Relaxed structures: Sn5S6Se4

One point defect at a time was put into Sn5S6Se4: S vacancy (site 1 of 3); S vacancy (site 2 of 3). The perfect cell has 45 atoms. Its lattice was held, and the atoms relaxed.

Sn5S6Se4 (P-3m1), relaxed in r2SCAN+D3(BJ) (our DFT code):
{"group": "P-3m1", "cell": {"a": 3.727, "c": 30.299}, "sites": [["S", "2d", "1/3", "2/3", 0.2507], ["S", "2d", "1/3", "2/3", 0.6543], ["S", "2d", "1/3", "2/3", 0.8473], ["Se", "2d", "1/3", "2/3", 0.0522], ["Se", "2d", "1/3", "2/3", 0.4471], ["Sn", "1b", 0, 0, 0.5], ["Sn", "2c", 0, 0, 0.105], ["Sn", "2c", 0, 0, 0.2982]]}

Sn5S6Se4 (P-3m1), relaxed in rVV10 (our DFT code):
{"group": "P-3m1", "cell": {"a": 3.819, "c": 29.614}, "sites": [["S", "2d", "1/3", "2/3", 0.1554], ["S", "2d", "1/3", "2/3", 0.3477], ["S", "2d", "1/3", "2/3", 0.7513], ["Se", "2d", "1/3", "2/3", 0.5555], ["Se", "2d", "1/3", "2/3", 0.9497], ["Sn", "1b", 0, 0, 0.5], ["Sn", "2c", 0, 0, 0.1057], ["Sn", "2c", 0, 0, 0.2981]]}

Sn5S6Se4 (P-3m1), relaxed in r2SCAN+rVV10 (our DFT code):
{"group": "P-3m1", "cell": {"a": 3.728, "c": 30.341}, "sites": [["S", "2d", "1/3", "2/3", 0.1527], ["S", "2d", "1/3", "2/3", 0.3458], ["S", "2d", "1/3", "2/3", 0.7492], ["Se", "2d", "1/3", "2/3", 0.5529], ["Se", "2d", "1/3", "2/3", 0.9478], ["Sn", "1b", 0, 0, 0.5], ["Sn", "2c", 0, 0, 0.105], ["Sn", "2c", 0, 0, 0.2983]]}

Sn5S6Se4 (P-3m1), relaxed in LDA (CP2K):
{"group": "P-3m1", "cell": {"a": 3.707, "c": 28.597}, "sites": [["S", "2d", "1/3", "2/3", 0.1577], ["S", "2d", "1/3", "2/3", 0.3481], ["S", "2d", "1/3", "2/3", 0.7525], ["Se", "2d", "1/3", "2/3", 0.5558], ["Se", "2d", "1/3", "2/3", 0.9484], ["Sn", "1b", 0, 0, 0.5], ["Sn", "2c", 0, 0, 0.1072], ["Sn", "2c", 0, 0, 0.2977]]}

A neutral S vacancy (site 1 of 3) in Sn5S6Se4 (P-3m1), 45-atom cell, relaxed in r2SCAN+D3(BJ) (our DFT code):
44
Lattice="5.59 3.2274 0 5.59 -3.2274 0 0 0 -30.2988" pbc="T T T"
Se 3.949 -2.094 -28.819
Se 5.652 0.856 -28.819
Se 2.099 0.941 -28.376
Sn 7.714 0.132 -27.346
Sn 5.607 2.937 -27.346
Sn 3.918 -0.11 -26.555
S 9.399 -0.662 -25.644
S 7.137 1.874 -25.644
S 3.506 -1.997 -22.723
S 7.226 -2.02 -22.748
S 5.347 1.191 -22.723
Sn 5.363 -3.091 -21.3
Sn 3.501 0.131 -21.271
Sn 7.222 0.129 -21.3
S 9.088 -0.938 -19.856
S 7.22 2.282 -19.856
S 5.38 -0.954 -19.844
Se 3.651 -2.107 -16.781
Se 7.379 -2.108 -16.781
Se 5.514 1.12 -16.781
Sn 5.521 -3.187 -15.177
Sn 3.657 0.041 -15.176
Sn 7.384 0.041 -15.177
Se 1.8 -1.039 -13.573
Se 5.527 -1.039 -13.573
Se 9.254 -1.038 -13.573
S 3.794 -2.189 -10.499
S 1.93 1.038 -10.498
S 5.657 1.038 -10.499
Sn 0.071 -0.04 -9.058
Sn 3.798 -0.04 -9.058
Sn 7.525 -0.04 -9.058
S 1.938 -1.119 -7.621
S 5.665 -1.118 -7.621
S 3.802 2.109 -7.621
S 3.88 -2.239 -4.637
S 2.015 0.989 -4.643
S 5.743 0.988 -4.637
Sn 0.158 -0.091 -3.193
Sn 3.879 -0.087 -3.192
Sn 7.611 -0.09 -3.193
Se 2.022 -1.161 -1.59
Se 5.755 -1.17 -1.597
Se 3.881 2.058 -1.59

A neutral S vacancy (site 1 of 3) in Sn5S6Se4 (P-3m1), 45-atom cell, relaxed in rVV10 (our DFT code):
44
Lattice="5.7282 3.3072 0 5.7282 -3.3072 0 0 0 -29.614" pbc="T T T"
Se 4.047 -2.116 -28.226
Se 5.766 0.861 -28.226
Se 2.166 0.955 -27.8
Sn 7.905 0.129 -26.749
Sn 5.751 3.012 -26.749
Sn 3.986 -0.096 -25.872
S 9.629 -0.668 -25.009
S 7.303 1.918 -25.009
S 7.4 -2.067 -22.311
S 3.596 -2.028 -22.273
S 5.464 1.208 -22.273
Sn 5.494 -3.161 -20.832
Sn 3.586 0.135 -20.784
Sn 7.394 0.131 -20.832
S 9.31 -0.953 -19.355
S 7.391 2.337 -19.355
S 5.522 -0.982 -19.334
Se 3.73 -2.152 -16.474
Se 7.553 -2.155 -16.472
Se 5.639 1.154 -16.474
Sn 5.652 -3.263 -14.83
Sn 3.742 0.045 -14.827
Sn 7.562 0.045 -14.83
Se 5.664 -1.064 -13.187
Se 9.482 -1.062 -13.186
Se 7.571 2.242 -13.186
S 3.888 -2.243 -10.307
S 1.978 1.063 -10.307
S 5.797 1.063 -10.307
Sn 0.077 -0.044 -8.838
Sn 3.896 -0.044 -8.837
Sn 7.714 -0.043 -8.838
S 1.993 -1.15 -7.375
S 5.811 -1.15 -7.374
S 3.903 2.158 -7.375
S 3.983 -2.299 -4.605
S 2.073 1.009 -4.614
S 5.892 1.008 -4.605
Sn 0.172 -0.1 -3.136
Sn 3.983 -0.094 -3.13
Sn 7.81 -0.098 -3.136
Se 2.083 -1.194 -1.491
Se 5.916 -1.21 -1.504
Se 3.986 2.101 -1.491

A neutral S vacancy (site 1 of 3) in Sn5S6Se4 (P-3m1), 45-atom cell, relaxed in r2SCAN+rVV10 (our DFT code):
44
Lattice="5.5922 3.2286 0 5.5922 -3.2286 0 0 0 -30.3412" pbc="T T T"
Se 3.96 -2.101 -28.863
Se 5.664 0.851 -28.863
Se 2.113 0.933 -28.423
Sn 7.727 0.123 -27.388
Sn 5.621 2.934 -27.388
Sn 3.935 -0.119 -26.598
S 9.414 -0.67 -25.684
S 7.152 1.87 -25.684
S 3.517 -2.003 -22.761
S 7.239 -2.026 -22.786
S 5.358 1.186 -22.761
Sn 5.374 -3.097 -21.335
Sn 3.512 0.125 -21.306
Sn 7.234 0.124 -21.335
S 5.392 -0.96 -19.876
S 9.101 -0.943 -19.887
S 7.232 2.277 -19.887
Se 3.648 -2.105 -16.805
Se 7.377 -2.106 -16.804
Se 5.511 1.123 -16.805
Sn 5.518 -3.185 -15.198
Sn 3.654 0.044 -15.197
Sn 7.382 0.044 -15.198
Se 1.795 -1.036 -13.592
Se 5.524 -1.036 -13.592
Se 9.252 -1.035 -13.592
S 3.784 -2.184 -10.511
S 1.919 1.045 -10.511
S 5.648 1.045 -10.511
Sn 0.06 -0.034 -9.067
Sn 3.788 -0.034 -9.067
Sn 7.516 -0.034 -9.067
S 1.928 -1.112 -7.627
S 5.656 -1.112 -7.627
S 3.792 2.117 -7.627
S 3.878 -2.238 -4.638
S 2.012 0.991 -4.644
S 5.741 0.991 -4.638
Sn 0.154 -0.089 -3.191
Sn 3.877 -0.085 -3.19
Sn 7.611 -0.088 -3.191
Se 2.02 -1.16 -1.586
Se 5.754 -1.169 -1.593
Se 3.879 2.06 -1.586

A neutral S vacancy (site 1 of 3) in Sn5S6Se4 (P-3m1), 45-atom cell, relaxed in LDA (CP2K):
44
Lattice="5.5607 3.2105 0 5.5607 -3.2105 0 0 0 -28.5973" pbc="T T T"
Se 3.938 -2.066 -27.252
Se 5.612 0.835 -27.252
Se 2.123 0.915 -26.844
Sn 7.684 0.108 -25.8
Sn 5.603 2.924 -25.8
Sn 3.915 -0.119 -25.009
S 9.371 -0.672 -24.111
S 7.121 1.852 -24.111
S 7.211 -2.022 -21.561
S 3.51 -1.978 -21.531
S 5.322 1.16 -21.531
Sn 5.353 -3.082 -20.117
Sn 3.501 0.12 -20.066
Sn 7.2 0.117 -20.117
S 9.057 -0.934 -18.667
S 7.191 2.256 -18.667
S 5.382 -0.966 -18.649
Se 3.614 -2.084 -15.918
Se 7.325 -2.088 -15.917
Se 5.466 1.123 -15.918
Sn 5.477 -3.162 -14.322
Sn 3.623 0.049 -14.318
Sn 7.331 0.049 -14.322
Se 5.487 -1.027 -12.727
Se 9.193 -1.024 -12.725
Se 7.337 2.183 -12.725
S 3.756 -2.167 -9.955
S 1.902 1.043 -9.954
S 5.609 1.042 -9.955
Sn 0.056 -0.032 -8.514
Sn 3.763 -0.032 -8.513
Sn 7.47 -0.031 -8.514
S 1.917 -1.107 -7.078
S 5.624 -1.106 -7.077
S 3.771 2.105 -7.078
S 3.853 -2.224 -4.5
S 1.997 0.988 -4.508
S 5.706 0.987 -4.5
Sn 3.854 -0.084 -3.055
Sn 7.57 -0.087 -3.058
Sn 5.714 3.12 -3.058
Se 2.012 -1.154 -1.461
Se 5.729 -1.166 -1.474
Se 3.86 2.046 -1.461

A neutral S vacancy (site 2 of 3) in Sn5S6Se4 (P-3m1), 45-atom cell, relaxed in r2SCAN+D3(BJ) (our DFT code):
44
Lattice="5.59 3.2274 0 5.59 -3.2274 0 0 0 -30.2988" pbc="T T T"
Se 7.245 -2.266 -28.713
Se 5.365 0.944 -28.7
Se 9.085 0.957 -28.7
Sn 3.497 -0.121 -27.094
Sn 7.228 -0.129 -27.094
Sn 10.958 -0.122 -27.126
S 5.372 -1.223 -25.663
S 7.211 2.046 -25.663
S 9.091 -1.2 -25.641
S 3.407 -1.886 -22.744
S 5.655 0.675 -22.744
Sn 5.73 -3.14 -21.844
Sn 3.988 -0.133 -21.035
Sn 7.464 0.302 -21.035
S 9.468 -0.982 -20.18
S 5.82 -1.074 -19.719
S 1.975 -0.868 -19.719
Se 3.889 -2.059 -16.73
Se 7.621 -2.049 -16.725
Se 5.747 1.179 -16.73
Sn 5.745 -3.132 -15.124
Sn 3.886 0.099 -15.124
Sn 7.613 0.098 -15.124
Se 2.017 -0.981 -13.521
Se 5.743 -0.981 -13.521
Se 9.47 -0.981 -13.514
S 3.762 -2.125 -10.456
S 7.489 -2.125 -10.456
S 5.626 1.102 -10.456
Sn 5.621 -3.203 -9.018
Sn 3.758 0.024 -9.017
Sn 7.484 0.024 -9.017
S 1.89 -1.054 -7.579
S 5.617 -1.054 -7.579
S 9.344 -1.054 -7.579
S 7.393 -2.18 -4.617
S 5.529 1.046 -4.617
S 9.255 1.047 -4.617
Sn 3.661 -0.032 -3.173
Sn 7.388 -0.032 -3.173
Sn 11.114 -0.032 -3.174
Se 5.519 -1.111 -1.572
Se 9.247 -1.11 -1.572
Se 7.382 2.117 -1.572

A neutral S vacancy (site 2 of 3) in Sn5S6Se4 (P-3m1), 45-atom cell, relaxed in rVV10 (our DFT code):
44
Lattice="5.7282 3.3072 0 5.7282 -3.3072 0 0 0 -29.614" pbc="T T T"
Se 7.438 -2.313 -28.128
Se 5.501 0.96 -28.103
Se 9.304 0.986 -28.103
Sn 3.581 -0.119 -26.455
Sn 7.41 -0.136 -26.455
Sn 11.233 -0.123 -26.511
S 5.514 -1.272 -25.006
S 9.316 -1.229 -24.971
S 7.378 2.114 -25.006
S 3.492 -1.937 -22.291
S 5.791 0.695 -22.291
Sn 5.848 -3.232 -21.392
Sn 4.088 -0.13 -20.553
Sn 7.654 0.308 -20.553
S 9.696 -1.01 -19.668
S 5.965 -1.106 -19.228
S 2.019 -0.886 -19.228
Se 4 -2.108 -16.433
Se 7.825 -2.09 -16.423
Se 5.898 1.22 -16.433
Sn 5.895 -3.205 -14.786
Sn 3.992 0.107 -14.787
Sn 7.811 0.106 -14.787
Se 2.073 -1.003 -13.147
Se 5.89 -1.001 -13.147
Se 9.708 -1.003 -13.136
S 3.857 -2.176 -10.279
S 7.676 -2.176 -10.28
S 5.767 1.13 -10.279
Sn 5.759 -3.283 -8.812
Sn 3.849 0.023 -8.811
Sn 7.668 0.024 -8.811
S 1.933 -1.082 -7.347
S 5.752 -1.083 -7.347
S 9.57 -1.083 -7.348
S 7.573 -2.236 -4.587
S 5.663 1.069 -4.588
S 9.48 1.072 -4.588
Sn 3.746 -0.036 -3.116
Sn 7.564 -0.036 -3.116
Sn 11.382 -0.037 -3.118
Se 5.645 -1.145 -1.476
Se 9.468 -1.142 -1.477
Se 7.554 2.163 -1.476

A neutral S vacancy (site 2 of 3) in Sn5S6Se4 (P-3m1), 45-atom cell, relaxed in r2SCAN+rVV10 (our DFT code):
44
Lattice="5.5922 3.2286 0 5.5922 -3.2286 0 0 0 -30.3412" pbc="T T T"
Se 7.251 -2.265 -28.744
Se 5.371 0.946 -28.731
Se 9.091 0.959 -28.731
Sn 10.966 -0.12 -27.155
Sn 3.502 -0.119 -27.124
Sn 7.234 -0.127 -27.124
S 5.378 -1.222 -25.691
S 9.099 -1.198 -25.668
S 7.217 2.049 -25.691
S 3.413 -1.884 -22.771
S 5.662 0.679 -22.771
Sn 5.741 -3.137 -21.87
Sn 3.993 -0.128 -21.061
Sn 7.472 0.303 -21.061
S 9.48 -0.978 -20.2
S 5.826 -1.073 -19.744
S 1.978 -0.866 -19.744
Se 3.885 -2.063 -16.764
Se 7.618 -2.053 -16.758
Se 5.743 1.177 -16.764
Sn 5.741 -3.136 -15.156
Sn 3.882 0.095 -15.156
Sn 7.61 0.094 -15.156
Se 2.012 -0.985 -13.551
Se 5.74 -0.985 -13.551
Se 9.468 -0.985 -13.544
S 3.768 -2.123 -10.48
S 7.496 -2.123 -10.48
S 5.632 1.105 -10.48
Sn 5.628 -3.202 -9.039
Sn 3.764 0.027 -9.039
Sn 7.492 0.027 -9.039
S 1.895 -1.052 -7.597
S 5.623 -1.052 -7.597
S 9.351 -1.052 -7.597
S 7.389 -2.185 -4.617
S 5.525 1.043 -4.617
S 9.252 1.044 -4.617
Sn 3.656 -0.036 -3.17
Sn 7.384 -0.036 -3.17
Sn 11.111 -0.036 -3.171
Se 5.514 -1.115 -1.567
Se 9.243 -1.114 -1.567
Se 7.378 2.114 -1.567

A neutral S vacancy (site 2 of 3) in Sn5S6Se4 (P-3m1), 45-atom cell, relaxed in LDA (CP2K):
44
Lattice="5.5607 3.2105 0 5.5607 -3.2105 0 0 0 -28.5973" pbc="T T T"
Se 7.219 -2.247 -27.143
Se 5.336 0.926 -27.121
Se 9.025 0.956 -27.121
Sn 10.9 -0.121 -25.58
Sn 3.476 -0.119 -25.519
Sn 7.19 -0.132 -25.519
S 5.349 -1.239 -24.097
S 9.049 -1.19 -24.07
S 7.157 2.051 -24.097
S 3.398 -1.883 -21.547
S 5.624 0.683 -21.547
Sn 5.706 -3.12 -20.641
Sn 3.96 -0.121 -19.855
Sn 7.431 0.289 -19.855
S 9.427 -0.972 -18.964
S 5.781 -1.085 -18.548
S 1.946 -0.862 -18.548
Se 3.884 -2.044 -15.882
Se 7.596 -2.029 -15.872
Se 5.727 1.184 -15.882
Sn 5.724 -3.11 -14.282
Sn 3.877 0.103 -14.283
Sn 7.583 0.104 -14.283
Se 2.015 -0.972 -12.69
Se 5.721 -0.97 -12.69
Se 9.426 -0.973 -12.68
S 3.742 -2.113 -9.933
S 7.449 -2.114 -9.934
S 5.596 1.096 -9.933
Sn 5.588 -3.189 -8.494
Sn 3.734 0.021 -8.494
Sn 7.441 0.022 -8.494
S 1.873 -1.052 -7.057
S 5.58 -1.053 -7.057
S 9.287 -1.053 -7.058
S 7.353 -2.169 -4.493
S 5.499 1.039 -4.494
S 9.204 1.041 -4.494
Sn 11.05 -0.035 -3.051
Sn 3.637 -0.035 -3.048
Sn 7.344 -0.034 -3.048
Se 5.482 -1.111 -1.458
Se 9.193 -1.107 -1.458
Se 7.334 2.102 -1.458
